Relaxed structures: InGaS3

Films of InGaS3 with (11-20) faces were cut to different thicknesses. Each has the bulk's composition, and bare surfaces. The in-plane lattice was held at the bulk's, and all atoms relaxed.

The (11-20) surface of InGaS3 (R3c), 6.4 Å film, relaxed in PBE (GPAW):
20
Lattice="9.4134 0 0 -0.5905 6.8364 0 0 0 18.8216" pbc="T T F"
S 1.924 3.497 6.508
S 5.343 5.702 6.681
S 8.279 1.155 6.758
Ga 0.58 2.281 7.832
In 7.607 5.568 7.923
Ga 6.12 0.879 8.016
In 3.195 5.026 8.034
S 3.82 0.876 8.382
S 0.507 5.944 8.739
S 6.74 3.256 8.847
S 6.445 6.674 9.974
S 0.802 2.526 10.082
S 3.524 4.294 10.439
In 3.49 1.608 10.787
Ga 5.825 4.297 10.806
In 7.902 2.149 10.898
Ga 0.285 5.699 10.99
S 5.638 2.283 12.141
S 7.983 4.573 12.064
S 2.219 0.079 12.314

The (11-20) surface of InGaS3 (R3c), 9.7 Å film, relaxed in PBE (GPAW):
30
Lattice="9.4134 0 0 -0.5905 6.8364 0 0 0 22.0437" pbc="T T F"
S 2.293 3.545 6.258
S 9.159 0.921 6.381
S 5.25 6.291 6.615
Ga 1.306 1.998 7.597
In 3.089 5.236 7.79
In 7.59 5.916 7.765
Ga 5.672 1.164 8.195
S 3.414 0.905 8.639
S 6.622 3.153 8.81
S 0.43 5.705 8.799
S 0.676 2.332 9.936
S 6.225 6.61 9.869
S 3.34 4.36 10.19
Ga 0.752 4.64 10.784
In 7.706 1.912 10.923
In 3 1.912 11.121
Ga 5.458 4.64 11.26
S 8.047 4.36 11.854
S 5.382 2.332 12.108
S 1.518 6.61 12.175
S 1.915 3.153 13.233
S 5.136 5.705 13.245
S 8.121 0.905 13.404
Ga 0.966 1.164 13.849
In 7.795 5.236 14.254
In 2.884 5.916 14.279
Ga 6.012 1.998 14.447
S 0.543 6.291 15.429
S 4.453 0.921 15.662
S 7 3.545 15.786

The (11-20) surface of InGaS3 (R3c), 12.9 Å film, relaxed in PBE (GPAW):
40
Lattice="9.4134 0 0 -0.5905 6.8364 0 0 0 25.2657" pbc="T T F"
S 2.605 3.815 6.056
S 5.468 6.376 6.11
S -0.129 1.738 6.484
S 6.201 3.046 6.95
In 7.64 6.537 7.371
Ga 1.841 2.316 7.512
In 4.348 4.581 7.524
Ga 5.438 1.057 7.782
S -0.033 5.031 8.132
S 3.247 0.629 8.355
In 8.043 2.802 8.692
S 7.035 0.554 9.426
S 1.153 2.771 9.808
S 3.898 4.927 9.917
Ga 0.135 4.921 10.461
In 2.824 1.194 10.891
S 7.642 3.754 11.147
Ga 5.384 4.217 11.435
S 5.039 1.869 11.805
S 1.04 6.229 12.029
S 1.335 2.81 13.237
S 4.744 5.287 13.461
Ga 5.679 0.799 13.831
S 7.937 0.336 14.119
In 2.529 4.612 14.374
Ga 0.431 1.503 14.805
S 4.193 1.509 15.349
S 0.857 6.19 15.458
S 6.739 3.972 15.839
In 7.747 6.22 16.574
S 2.951 4.048 16.911
S 0.262 1.612 17.133
Ga 5.142 4.475 17.484
In 4.643 1.163 17.741
Ga 1.545 5.734 17.754
In 7.936 3.119 17.894
S 5.906 6.464 18.316
S -0.425 5.156 18.782
S 2.9 0.397 19.21
S 5.763 2.958 19.155
